Relaxed structures from a DFT study of Pb on Ga's site in GaN (P63mc)

They can include metastable forms and reference structures, such as a clean host or a free molecule. Learned potentials proposed many of the starting structures, and made any amorphous part.

A periodic cell (Ga35N36Pb, charge +1), relaxed in r2SCAN:
72
Lattice="9.5516 0 0 4.7758 8.2719 0 0 0 10.3689" pbc="T T T"
Ga 3.243 1.846 0.008
Ga 6.329 1.848 0.007
Pb 9.57 1.85 0.001
Ga 7.93 4.64 0.011
Ga 11.184 4.642 0.008
Ga 6.391 7.303 0.012
Ga 12.728 7.31 0.008
Ga 9.56 7.357 -0.001
N 4.776 4.592 1.944
N 9.554 7.351 1.947
N 3.182 1.835 1.953
N 6.376 1.836 1.953
N 7.963 4.59 1.956
N 11.143 4.59 1.953
N 6.367 7.352 1.956
N 12.741 7.354 1.953
N 9.556 1.837 2.145
Ga 4.78 0.913 2.59
Ga 3.189 3.676 2.591
Ga 6.364 3.676 2.592
Ga 4.777 6.425 2.594
Ga 7.967 6.434 2.593
Ga 11.143 6.435 2.591
Ga 1.637 0.891 2.653
Ga 7.921 0.892 2.652
Ga 9.553 3.724 2.654
N 4.784 0.919 4.535
N 3.193 3.68 4.537
N 6.372 3.681 4.537
N 4.783 6.432 4.539
N 7.97 6.439 4.537
N 11.149 6.439 4.535
N 1.607 0.917 4.587
N 7.961 0.918 4.587
N 9.559 3.688 4.588
Ga 3.207 1.849 5.182
Ga 6.36 1.85 5.182
Ga 9.56 1.841 5.196
Ga 4.782 4.597 5.185
Ga 7.951 4.608 5.182
Ga 11.166 4.609 5.182
Ga 6.375 7.337 5.183
Ga 12.743 7.338 5.183
Ga 9.56 7.356 5.181
N 3.201 1.846 7.127
N 6.357 1.847 7.127
N 4.777 4.592 7.138
N 7.944 4.602 7.126
N 11.162 4.602 7.127
N 6.369 7.331 7.127
N 12.741 7.333 7.127
N 9.555 7.351 7.132
N 9.556 1.837 7.17
Ga 1.624 0.899 7.702
Ga 7.936 0.902 7.703
Ga 9.553 3.71 7.7
Ga 4.78 0.916 7.766
Ga 3.188 3.676 7.771
Ga 6.366 3.677 7.771
Ga 4.779 6.426 7.771
Ga 7.965 6.433 7.765
Ga 11.145 6.434 7.766
N 1.742 0.83 9.66
N 7.839 0.845 9.66
N 4.786 0.913 9.717
N 3.185 3.675 9.728
N 6.378 3.677 9.728
N 9.554 3.855 9.659
N 4.783 6.436 9.728
N 7.977 6.444 9.716
N 11.145 6.445 9.717
Ga 4.78 4.595 10.366

A periodic cell (Ga35N36Pb, charge -1), relaxed in r2SCAN:
72
Lattice="9.5516 0 0 4.7758 8.2719 0 0 0 10.3689" pbc="T T T"
Pb 9.569 1.842 0.146
N 3.17 1.828 1.922
N 6.375 1.83 1.923
N 4.774 4.594 1.937
N 7.968 4.589 1.93
N 11.13 4.589 1.924
N 6.366 7.363 1.929
N 9.55 7.351 1.932
N 12.733 7.364 1.924
Ga 4.773 0.919 2.566
Ga 3.174 3.67 2.565
Ga 6.373 3.67 2.567
Ga 4.773 6.441 2.567
Ga 7.956 6.431 2.567
Ga 11.143 6.431 2.566
Ga 1.637 0.889 2.694
Ga 7.91 0.89 2.691
Ga 9.549 3.731 2.696
N 9.548 1.836 2.769
N 4.777 0.919 4.511
N 3.187 3.679 4.516
N 6.368 3.677 4.518
N 4.776 6.434 4.518
N 7.96 6.435 4.512
N 11.145 6.436 4.512
N 1.692 0.866 4.637
N 7.865 0.866 4.634
N 9.555 3.792 4.638
Ga 9.554 1.84 4.964
Ga 3.221 1.849 5.189
Ga 6.335 1.846 5.189
Ga 4.778 4.597 5.16
Ga 7.938 4.622 5.189
Ga 11.17 4.624 5.19
Ga 6.379 7.321 5.189
Ga 12.726 7.322 5.189
Ga 9.552 7.354 5.155
N 9.548 1.835 7.034
N 3.21 1.858 7.117
N 6.334 1.855 7.118
N 4.773 4.592 7.116
N 7.924 4.607 7.117
N 11.173 4.607 7.118
N 6.361 7.312 7.115
N 9.547 7.349 7.114
N 12.736 7.313 7.117
Ga 1.594 0.912 7.658
Ga 7.952 0.913 7.66
Ga 9.548 3.678 7.66
Ga 4.771 0.915 7.771
Ga 3.187 3.677 7.768
Ga 6.359 3.676 7.767
Ga 4.773 6.424 7.768
Ga 7.956 6.43 7.775
Ga 11.139 6.431 7.772
N 1.789 0.808 9.552
N 7.788 0.821 9.561
N 9.554 3.897 9.556
N 4.782 0.912 9.715
N 3.19 3.679 9.723
N 6.368 3.679 9.721
N 4.778 6.433 9.722
N 7.966 6.436 9.719
N 11.141 6.441 9.715
Ga 3.205 1.824 10.325
Ga 6.358 1.824 10.326
Ga 7.968 4.615 10.331
Ga 11.142 4.621 10.327
Ga 6.39 7.351 10.33
Ga 9.553 7.353 10.346
Ga 12.719 7.353 10.327
Ga 4.779 4.598 10.358

A periodic cell (Ga35N36Pb, atomic moments summing to 0.8 μB), relaxed in r2SCAN:
72
Lattice="9.5516 0 0 4.7758 8.2719 0 0 0 10.3689" pbc="T T T"
Pb 9.574 1.849 0.035
N 4.778 4.593 1.944
N 9.554 7.351 1.941
N 3.182 1.832 1.95
N 6.375 1.833 1.95
N 7.966 4.592 1.954
N 11.14 4.593 1.951
N 6.37 7.356 1.954
N 12.738 7.357 1.951
N 9.554 1.837 2.303
Ga 4.779 0.913 2.584
Ga 3.185 3.674 2.583
Ga 6.369 3.674 2.585
Ga 4.777 6.432 2.586
Ga 7.965 6.434 2.585
Ga 11.143 6.435 2.584
Ga 1.631 0.896 2.668
Ga 7.926 0.897 2.667
Ga 9.553 3.718 2.669
N 4.783 0.917 4.531
N 3.193 3.68 4.53
N 6.37 3.679 4.533
N 4.782 6.432 4.533
N 7.968 6.437 4.532
N 11.148 6.439 4.531
N 1.623 0.908 4.604
N 7.945 0.909 4.603
N 9.559 3.707 4.606
Ga 3.211 1.849 5.185
Ga 6.357 1.848 5.186
Ga 9.56 1.841 5.173
Ga 4.781 4.597 5.182
Ga 7.949 4.609 5.185
Ga 11.168 4.611 5.186
Ga 6.376 7.334 5.185
Ga 12.74 7.336 5.186
Ga 9.557 7.354 5.181
N 3.206 1.849 7.12
N 6.352 1.849 7.121
N 9.556 1.837 7.146
N 4.777 4.592 7.136
N 7.939 4.604 7.12
N 11.168 4.604 7.12
N 6.368 7.325 7.119
N 12.741 7.327 7.12
N 9.554 7.35 7.134
Ga 1.625 0.898 7.705
Ga 7.935 0.901 7.707
Ga 9.553 3.71 7.705
Ga 4.779 0.918 7.778
Ga 3.188 3.675 7.775
Ga 6.368 3.675 7.774
Ga 4.778 6.428 7.774
Ga 7.961 6.431 7.779
Ga 11.147 6.432 7.778
N 1.807 0.797 9.615
N 7.785 0.815 9.622
N 9.556 3.922 9.615
N 4.789 0.916 9.724
N 3.188 3.677 9.732
N 6.375 3.677 9.731
N 4.782 6.436 9.731
N 7.97 6.438 9.725
N 11.149 6.444 9.724
Ga 3.234 1.834 10.364
Ga 6.343 1.836 10.364
Ga 4.781 4.597 10.364
Ga 7.948 4.632 10.367
Ga 11.167 4.638 10.364
Ga 6.395 7.322 10.367
Ga 12.724 7.33 10.365
Ga 9.558 7.355 10.357

A periodic cell (Ga69N70Pb, charge +1), relaxed in r2SCAN:
140
Lattice="9.5516 5.5146 -5.1844 3.1839 11.0292 5.1844 11.1435 -2.7573 5.1844" pbc="T T T"
N 7.956 4.594 -3.23
N 11.141 4.598 -3.229
N 9.549 7.351 -3.047
Ga 6.361 3.668 -2.583
Ga 9.55 3.675 -2.584
Ga 7.912 6.406 -2.537
Ga 11.186 6.409 -2.532
N 1.748 0.831 -0.7
N 6.367 3.673 -0.633
N 9.548 3.68 -0.637
N 12.725 3.677 -0.641
N 15.885 3.667 -0.642
N 7.951 6.427 -0.608
N 11.154 6.427 -0.604
N 14.329 6.434 -0.631
N 9.553 9.2 -0.604
N 12.736 9.189 -0.629
N 11.146 11.947 -0.631
Ga 3.259 1.844 0.014
Ga 6.387 1.838 0.009
Ga 9.549 1.841 -0.01
Ga 12.742 1.841 -0.013
Ga 4.783 4.598 0.009
Ga 7.957 4.588 0.017
Ga 11.139 4.586 0.016
Ga 14.307 4.596 0.004
Ga 17.435 4.598 0.008
Ga 6.361 7.352 0.016
Ga 9.552 7.351 0.011
Ga 12.743 7.357 0.02
Ga 15.916 7.358 0.007
Ga 7.95 10.109 0.016
Ga 11.152 10.112 0.02
Ga 14.328 10.11 0.01
Ga 12.739 12.86 0.007
N 9.539 1.85 1.942
N 12.751 1.851 1.94
N 4.77 -0.916 1.953
N 3.183 1.837 1.961
N 6.368 1.84 1.961
N 15.921 1.839 1.957
N 1.592 4.594 1.961
N 4.773 4.593 1.96
N 7.954 4.595 1.962
N 11.143 4.593 1.962
N 14.328 4.599 1.954
N 17.509 4.593 1.955
N 6.365 7.347 1.961
N 19.105 7.349 1.956
N 9.552 7.352 1.958
N 12.74 7.355 1.967
N 15.924 7.354 1.958
N 7.958 10.11 1.962
N 11.148 10.112 1.967
N 14.329 10.111 1.962
N 17.511 10.11 1.957
N 9.556 12.866 1.954
N 12.739 12.871 1.958
N 15.92 12.867 1.957
Ga 11.146 0.96 2.525
Ga 4.783 0.917 2.604
Ga 7.958 0.921 2.59
Ga 14.33 0.92 2.589
Ga 3.187 3.677 2.608
Ga 6.366 3.678 2.602
Ga 9.546 3.687 2.594
Ga 12.739 3.686 2.595
Ga 15.909 3.674 2.601
Ga 4.776 6.431 2.602
Ga 7.961 6.434 2.596
Ga 11.144 6.435 2.595
Ga 14.331 6.435 2.595
Ga 17.509 6.433 2.6
Ga 6.375 9.18 2.594
Ga 9.553 9.19 2.595
Ga 12.739 9.193 2.603
Ga 15.92 9.193 2.598
Ga 19.102 9.196 2.595
Ga 7.97 11.946 2.594
Ga 14.33 11.948 2.599
Ga 17.514 11.95 2.59
Ga 11.147 11.95 2.595
Ga 15.923 14.701 2.595
Ga 20.695 6.483 2.653
N 9.398 -1.929 4.484
N 7.965 0.915 4.549
N 14.326 0.916 4.549
N 11.147 1.095 4.485
N 9.543 3.705 4.546
N 12.749 3.705 4.547
N 7.965 6.435 4.547
N 11.145 6.436 4.545
N 14.334 6.436 4.544
N 17.514 6.426 4.548
N 3.184 9.195 4.549
N 6.39 9.167 4.545
N 9.556 9.188 4.545
N 19.101 9.179 4.544
N 7.993 11.942 4.546
N 11.151 11.95 4.543
N 17.511 11.947 4.54
N 20.671 11.92 4.542
N 6.368 3.677 4.553
N 15.919 3.675 4.552
N 4.777 6.431 4.553
N 12.739 9.191 4.559
N 15.92 9.191 4.556
N 14.329 11.946 4.556
Pb 11.145 -0.92 5.181
Ga 9.513 1.897 5.195
Ga 12.779 1.897 5.199
Ga 7.951 4.609 5.19
Ga 11.145 4.606 5.187
Ga 14.338 4.611 5.193
Ga 6.376 7.337 5.189
Ga 12.738 7.345 5.173
Ga 15.922 7.347 5.174
Ga 9.556 7.354 5.184
Ga 4.808 10.046 5.195
Ga 7.971 10.104 5.186
Ga 11.139 10.114 5.173
Ga 14.328 10.109 5.187
Ga 17.518 10.113 5.171
Ga 20.687 10.091 5.189
Ga 22.252 12.799 5.193
Ga 19.093 12.861 5.188
N 11.144 4.588 7.138
N 14.329 4.594 7.145
N 12.733 7.333 7.126
N 15.924 7.336 7.127
N 9.553 7.353 7.136
N 11.126 10.117 7.126
N 17.531 10.117 7.124
N 14.329 10.111 7.171
Ga 12.701 9.171 7.709
Ga 15.957 9.172 7.71
Ga 12.738 3.683 7.788
Ga 11.135 6.424 7.774
Ga 14.329 6.431 7.775
Ga 9.54 9.188 7.774

A periodic cell (Ga69N70Pb, charge -1), relaxed in r2SCAN:
140
Lattice="9.5516 5.5146 -5.1844 3.1839 11.0292 5.1844 11.1435 -2.7573 5.1844" pbc="T T T"
N 7.955 4.603 -3.244
N 11.146 4.607 -3.24
Ga 6.368 3.673 -2.598
Ga 9.551 3.697 -2.6
Ga 7.911 6.406 -2.489
Ga 11.196 6.406 -2.482
N 9.554 7.354 -2.449
N 12.731 3.665 -0.658
N 15.872 3.673 -0.657
N 6.359 3.66 -0.644
N 9.548 3.685 -0.646
N 14.351 6.435 -0.643
N 12.733 9.189 -0.636
N 11.157 11.967 -0.644
N 7.861 6.377 -0.543
N 11.244 6.377 -0.537
N 9.553 9.307 -0.537
Ga 9.552 7.353 -0.206
Ga 3.228 1.824 -0.014
Ga 6.387 1.832 0.001
Ga 9.552 1.844 -0.026
Ga 12.75 1.838 -0.028
Ga 4.774 4.595 -0.005
Ga 7.944 4.565 0.034
Ga 11.153 4.561 0.032
Ga 14.307 4.596 -0.01
Ga 17.468 4.578 -0.024
Ga 6.333 7.355 0.034
Ga 12.774 7.356 0.033
Ga 15.936 7.352 -0.005
Ga 7.935 10.136 0.032
Ga 11.165 10.142 0.033
Ga 14.323 10.108 -0.001
Ga 12.743 12.882 -0.005
N 4.773 -0.917 1.936
N 3.182 1.833 1.949
N 9.533 1.844 1.913
N 15.926 1.842 1.943
N 12.763 1.851 1.912
N 1.586 4.598 1.949
N 14.326 4.599 1.942
N 17.515 4.588 1.94
N 9.55 7.353 1.869
N 15.935 7.352 1.948
N 19.114 7.351 1.944
N 14.332 10.113 1.95
N 17.51 10.115 1.941
N 9.553 12.865 1.942
N 12.742 12.883 1.948
N 15.923 12.864 1.941
N 6.369 1.841 1.953
N 4.768 4.592 1.952
N 7.954 4.581 1.975
N 11.141 4.574 1.974
N 6.352 7.357 1.975
N 12.753 7.362 1.975
N 7.94 10.118 1.975
N 11.16 10.121 1.975
Ga 11.149 0.956 2.527
Ga 11.124 6.442 2.545
Ga 9.549 9.171 2.545
Ga 4.782 0.918 2.587
Ga 7.963 0.915 2.577
Ga 14.331 0.922 2.58
Ga 3.172 3.67 2.592
Ga 6.361 3.675 2.598
Ga 9.546 3.665 2.602
Ga 12.74 3.675 2.596
Ga 15.916 3.68 2.587
Ga 4.77 6.429 2.598
Ga 7.977 6.444 2.55
Ga 14.34 6.433 2.584
Ga 17.529 6.424 2.585
Ga 6.354 9.193 2.602
Ga 12.745 9.197 2.599
Ga 15.925 9.193 2.582
Ga 19.102 9.193 2.576
Ga 7.961 11.954 2.596
Ga 11.149 11.961 2.584
Ga 14.331 11.953 2.582
Ga 17.519 11.953 2.573
Ga 15.92 14.705 2.576
Ga 20.696 6.493 2.702
N 9.327 -1.969 4.399
N 11.15 1.175 4.408
N 5.004 11.824 4.406
N 7.971 0.915 4.535
N 14.327 0.918 4.539
N 6.362 3.677 4.548
N 9.528 3.711 4.547
N 12.755 3.719 4.543
N 15.901 3.676 4.541
N 4.774 6.428 4.548
N 7.965 6.436 4.518
N 11.14 6.438 4.509
N 14.339 6.439 4.526
N 17.518 6.426 4.538
N 3.187 9.201 4.535
N 6.387 9.153 4.548
N 9.554 9.184 4.51
N 12.74 9.193 4.544
N 15.923 9.195 4.534
N 19.092 9.193 4.526
N 8.007 11.943 4.543
N 14.333 11.949 4.534
N 20.669 11.909 4.528
N 11.155 11.954 4.526
N 17.517 11.951 4.517
Ga 12.734 7.343 5.145
Ga 11.134 10.114 5.145
Ga 9.55 1.876 5.168
Ga 12.745 1.883 5.17
Ga 7.949 4.616 5.171
Ga 11.139 4.607 5.162
Ga 14.332 4.615 5.185
Ga 6.38 7.333 5.171
Ga 9.554 7.354 5.154
Ga 15.925 7.35 5.158
Ga 4.808 10.089 5.169
Ga 7.968 10.101 5.163
Ga 14.329 10.111 5.176
Ga 17.519 10.123 5.157
Ga 20.685 10.093 5.175
Ga 22.25 12.838 5.161
Ga 19.102 12.867 5.17
Pb 11.143 -0.922 5.363
N 11.143 4.593 7.12
N 14.33 4.596 7.137
N 12.734 7.327 7.087
N 15.915 7.335 7.097
N 9.556 7.356 7.112
N 11.12 10.123 7.088
N 14.329 10.112 7.132
N 17.535 10.129 7.097
Ga 12.702 9.172 7.702
Ga 15.954 9.178 7.711
Ga 12.737 3.683 7.772
Ga 11.143 6.432 7.759
Ga 14.325 6.44 7.761
Ga 9.549 9.192 7.759

A periodic cell (Ga35N36Pb, charge +1), relaxed in HSE06:
72
Lattice="9.5516 0 0 4.7758 8.2719 0 0 0 10.3689" pbc="T T T"
Ga 3.241 1.842 0.004
Ga 6.331 1.846 0.004
Ga 7.936 4.638 0.005
Ga 11.178 4.641 0.004
Ga 6.392 7.309 0.005
Ga 12.726 7.315 0.004
N 4.777 4.593 1.945
N 9.554 7.351 1.945
N 3.182 1.834 1.951
N 6.374 1.835 1.951
N 7.965 4.591 1.952
N 11.143 4.591 1.951
N 6.369 7.354 1.952
N 12.74 7.355 1.951
N 9.555 1.837 2.114
Ga 1.632 0.894 2.65
Ga 4.779 0.913 2.594
Ga 7.925 0.896 2.648
Ga 3.189 3.676 2.595
Ga 6.367 3.676 2.595
Ga 9.553 3.719 2.65
Ga 4.778 6.427 2.595
Ga 7.967 6.435 2.595
Ga 11.143 6.435 2.594
N 4.784 0.92 4.539
N 3.194 3.68 4.54
N 6.372 3.68 4.54
N 4.783 6.433 4.54
N 7.969 6.437 4.539
N 11.15 6.438 4.539
N 1.609 0.916 4.581
N 7.96 0.917 4.58
N 9.559 3.69 4.581
Ga 3.205 1.848 5.183
Ga 6.362 1.849 5.183
Ga 9.56 1.841 5.184
Ga 4.783 4.598 5.185
Ga 7.952 4.606 5.181
Ga 11.165 4.607 5.183
Ga 6.375 7.338 5.182
Ga 12.743 7.34 5.183
Ga 9.559 7.356 5.181
N 3.198 1.843 7.128
N 6.36 1.844 7.128
N 4.778 4.593 7.14
N 7.948 4.601 7.126
N 11.159 4.601 7.128
N 6.37 7.335 7.127
N 12.739 7.338 7.128
N 9.555 7.351 7.134
N 9.556 1.838 7.162
Ga 1.623 0.899 7.708
Ga 7.937 0.903 7.711
Ga 9.553 3.709 7.706
Ga 4.78 0.916 7.769
Ga 3.189 3.676 7.771
Ga 6.368 3.676 7.771
Ga 4.779 6.429 7.771
Ga 7.965 6.434 7.769
Ga 11.146 6.434 7.77
N 1.723 0.843 9.671
N 4.787 0.916 9.723
N 7.854 0.855 9.672
N 3.184 3.674 9.732
N 6.378 3.676 9.731
N 9.554 3.828 9.669
N 4.783 6.439 9.731
N 7.973 6.44 9.721
N 11.148 6.443 9.723
Pb 9.566 1.848 10.364
Ga 4.78 4.596 10.365
Ga 9.56 7.356 10.364

A periodic cell (Ga35N36Pb, charge -1), relaxed in HSE06:
72
Lattice="9.5516 0 0 4.7758 8.2719 0 0 0 10.3689" pbc="T T T"
Pb 9.562 1.841 0.161
N 3.171 1.829 1.925
N 6.376 1.83 1.925
N 4.774 4.594 1.934
N 7.968 4.589 1.933
N 11.131 4.589 1.927
N 6.367 7.364 1.932
N 9.549 7.35 1.933
N 12.733 7.363 1.927
Ga 4.774 0.919 2.563
Ga 3.174 3.67 2.561
Ga 6.373 3.67 2.563
Ga 4.773 6.441 2.563
Ga 7.955 6.43 2.565
Ga 11.144 6.431 2.564
Ga 1.633 0.893 2.689
Ga 7.915 0.893 2.686
Ga 9.55 3.726 2.69
N 9.549 1.836 2.763
N 4.777 0.917 4.511
N 3.19 3.68 4.512
N 6.368 3.678 4.515
N 4.777 6.433 4.514
N 7.963 6.436 4.512
N 11.143 6.437 4.512
N 1.693 0.867 4.633
N 7.864 0.865 4.63
N 9.556 3.792 4.634
Ga 9.554 1.84 4.962
Ga 3.221 1.849 5.186
Ga 6.335 1.846 5.186
Ga 4.778 4.598 5.16
Ga 7.939 4.622 5.187
Ga 11.171 4.623 5.187
Ga 6.379 7.322 5.186
Ga 12.727 7.322 5.186
Ga 9.552 7.354 5.16
N 9.548 1.835 7.044
N 3.213 1.858 7.115
N 6.333 1.856 7.115
N 4.774 4.593 7.117
N 7.923 4.609 7.115
N 11.175 4.609 7.116
N 6.362 7.311 7.113
N 9.548 7.35 7.12
N 12.735 7.312 7.115
Ga 1.599 0.911 7.658
Ga 7.949 0.911 7.661
Ga 9.549 3.683 7.66
Ga 4.773 0.916 7.776
Ga 3.187 3.678 7.766
Ga 6.36 3.676 7.765
Ga 4.773 6.426 7.765
Ga 7.957 6.431 7.779
Ga 11.14 6.431 7.777
N 1.775 0.816 9.555
N 7.799 0.827 9.562
N 9.553 3.882 9.559
N 4.781 0.916 9.722
N 3.187 3.678 9.722
N 6.37 3.677 9.721
N 4.777 6.436 9.721
N 7.961 6.434 9.725
N 11.145 6.438 9.722
Ga 3.199 1.821 10.328
Ga 6.362 1.821 10.328
Ga 7.971 4.611 10.334
Ga 11.136 4.616 10.33
Ga 6.388 7.355 10.333
Ga 9.552 7.353 10.345
Ga 12.718 7.357 10.329
Ga 4.779 4.598 10.353

A periodic cell (Ga35N36Pb, net moment 1 μB), relaxed in HSE06:
72
Lattice="9.5516 0 0 4.7758 8.2719 0 0 0 10.3689" pbc="T T T"
Pb 9.572 1.848 0.037
N 4.778 4.593 1.943
N 9.554 7.351 1.943
N 3.181 1.832 1.95
N 6.376 1.833 1.951
N 7.967 4.592 1.954
N 11.14 4.592 1.951
N 6.371 7.357 1.954
N 12.738 7.358 1.952
N 9.554 1.837 2.285
Ga 4.779 0.915 2.585
Ga 3.186 3.674 2.584
Ga 6.37 3.674 2.585
Ga 4.778 6.432 2.586
Ga 7.965 6.434 2.586
Ga 11.144 6.434 2.585
Ga 1.628 0.898 2.666
Ga 7.93 0.899 2.665
Ga 9.554 3.714 2.667
N 4.784 0.917 4.532
N 3.195 3.681 4.532
N 6.372 3.68 4.533
N 4.783 6.432 4.533
N 7.971 6.439 4.533
N 11.148 6.439 4.533
N 1.625 0.907 4.603
N 7.942 0.907 4.603
N 9.559 3.709 4.604
Ga 3.211 1.849 5.184
Ga 6.356 1.849 5.186
Ga 9.559 1.841 5.167
Ga 4.783 4.598 5.179
Ga 7.95 4.611 5.185
Ga 11.168 4.611 5.185
Ga 6.377 7.334 5.184
Ga 12.74 7.335 5.186
Ga 9.559 7.356 5.182
N 6.351 1.849 7.122
N 9.555 1.837 7.144
N 3.207 1.851 7.12
N 4.778 4.593 7.134
N 7.939 4.604 7.12
N 11.169 4.605 7.121
N 6.368 7.325 7.12
N 12.74 7.328 7.122
N 9.554 7.351 7.136
Ga 1.626 0.899 7.704
Ga 7.934 0.901 7.709
Ga 9.554 3.711 7.704
Ga 4.779 0.918 7.779
Ga 3.189 3.676 7.774
Ga 6.367 3.676 7.774
Ga 4.778 6.429 7.773
Ga 7.962 6.432 7.78
Ga 11.147 6.432 7.78
N 1.792 0.805 9.618
N 7.795 0.821 9.627
N 9.556 3.904 9.618
N 4.786 0.918 9.727
N 3.188 3.676 9.732
N 6.377 3.676 9.732
N 4.782 6.438 9.731
N 7.967 6.436 9.728
N 11.15 6.44 9.727
Ga 3.228 1.833 10.363
Ga 6.344 1.834 10.363
Ga 4.782 4.597 10.362
Ga 7.952 4.629 10.366
Ga 11.163 4.633 10.364
Ga 6.394 7.327 10.366
Ga 12.723 7.331 10.364
Ga 9.558 7.354 10.356

A periodic cell (Ga35N36Pb, charge +1), relaxed in DD-RSH-CAM:
72
Lattice="9.5516 0 0 4.7758 8.2719 0 0 0 10.3689" pbc="T T T"
Ga 3.243 1.844 0.005
Ga 6.328 1.847 0.004
Pb 9.567 1.847 0.001
Ga 7.934 4.64 0.006
Ga 11.18 4.642 0.005
Ga 6.393 7.306 0.006
Ga 12.725 7.311 0.005
N 4.777 4.593 1.946
N 9.554 7.351 1.948
N 3.182 1.834 1.952
N 6.374 1.835 1.953
N 7.964 4.591 1.954
N 11.142 4.591 1.953
N 6.369 7.353 1.954
N 12.739 7.355 1.953
N 9.555 1.837 2.125
Ga 1.634 0.894 2.65
Ga 4.779 0.913 2.593
Ga 7.924 0.895 2.649
Ga 3.189 3.676 2.592
Ga 6.366 3.677 2.593
Ga 4.778 6.427 2.593
Ga 7.967 6.435 2.594
Ga 11.143 6.435 2.593
Ga 9.554 3.721 2.65
N 4.784 0.92 4.539
N 3.193 3.68 4.539
N 6.373 3.68 4.54
N 4.784 6.433 4.54
N 7.969 6.438 4.539
N 11.15 6.438 4.539
N 1.607 0.917 4.582
N 7.961 0.918 4.581
N 9.559 3.688 4.583
Ga 3.205 1.848 5.181
Ga 6.362 1.848 5.181
Ga 9.559 1.841 5.19
Ga 4.782 4.597 5.181
Ga 7.953 4.606 5.181
Ga 11.164 4.607 5.181
Ga 6.375 7.339 5.181
Ga 12.743 7.34 5.181
Ga 9.559 7.356 5.179
N 3.199 1.843 7.128
N 6.359 1.844 7.128
N 4.778 4.593 7.138
N 7.948 4.601 7.127
N 11.159 4.601 7.128
N 6.369 7.335 7.127
N 12.74 7.337 7.128
N 9.555 7.351 7.134
N 9.555 1.837 7.169
Ga 1.624 0.899 7.706
Ga 7.936 0.902 7.709
Ga 9.553 3.711 7.706
Ga 4.78 0.916 7.766
Ga 3.189 3.676 7.769
Ga 6.367 3.677 7.769
Ga 4.779 6.428 7.769
Ga 7.965 6.434 7.765
Ga 11.146 6.434 7.766
N 1.729 0.84 9.67
N 4.786 0.915 9.72
N 7.848 0.851 9.671
N 3.185 3.675 9.731
N 6.378 3.677 9.73
N 9.554 3.835 9.669
N 4.783 6.439 9.73
N 7.975 6.441 9.719
N 11.147 6.443 9.72
Ga 4.781 4.596 10.365
Ga 9.56 7.356 10.366

A periodic cell (Ga35N36Pb, charge -1), relaxed in DD-RSH-CAM:
72
Lattice="9.5516 0 0 4.7758 8.2719 0 0 0 10.3689" pbc="T T T"
Pb 9.561 1.84 0.146
N 3.171 1.828 1.926
N 6.376 1.829 1.926
N 4.774 4.594 1.935
N 7.969 4.588 1.934
N 11.13 4.589 1.928
N 9.549 7.35 1.933
N 6.367 7.364 1.933
N 12.732 7.364 1.928
Ga 4.774 0.919 2.563
Ga 3.174 3.67 2.561
Ga 6.373 3.67 2.563
Ga 4.773 6.442 2.562
Ga 7.955 6.431 2.566
Ga 11.144 6.431 2.564
Ga 1.633 0.893 2.692
Ga 7.916 0.894 2.688
Ga 9.55 3.725 2.693
N 9.549 1.836 2.762
N 4.777 0.917 4.512
N 3.19 3.68 4.513
N 6.368 3.678 4.516
N 4.777 6.434 4.515
N 7.962 6.436 4.513
N 11.144 6.437 4.513
N 1.692 0.867 4.635
N 7.865 0.866 4.632
N 9.556 3.791 4.636
Ga 9.554 1.84 4.956
Ga 3.221 1.848 5.186
Ga 6.335 1.846 5.186
Ga 4.778 4.598 5.159
Ga 7.939 4.622 5.187
Ga 11.17 4.623 5.188
Ga 6.38 7.322 5.186
Ga 12.726 7.322 5.186
Ga 9.552 7.354 5.16
N 9.548 1.834 7.041
N 3.213 1.859 7.115
N 6.333 1.856 7.116
N 4.773 4.593 7.118
N 7.923 4.609 7.116
N 11.176 4.609 7.117
N 6.362 7.311 7.114
N 9.548 7.349 7.121
N 12.735 7.311 7.115
Ga 1.599 0.911 7.655
Ga 7.948 0.911 7.658
Ga 9.549 3.683 7.657
Ga 4.773 0.916 7.777
Ga 3.188 3.678 7.765
Ga 6.36 3.677 7.764
Ga 4.773 6.425 7.764
Ga 7.957 6.431 7.779
Ga 11.14 6.431 7.777
N 1.771 0.818 9.555
N 7.802 0.829 9.562
N 9.553 3.877 9.559
N 4.781 0.917 9.723
N 3.186 3.678 9.723
N 6.37 3.676 9.722
N 4.777 6.436 9.721
N 7.961 6.434 9.726
N 11.145 6.438 9.724
Ga 3.198 1.821 10.327
Ga 6.363 1.821 10.328
Ga 7.972 4.611 10.333
Ga 11.135 4.616 10.329
Ga 6.388 7.355 10.333
Ga 9.552 7.353 10.345
Ga 12.718 7.358 10.329
Ga 4.779 4.598 10.353
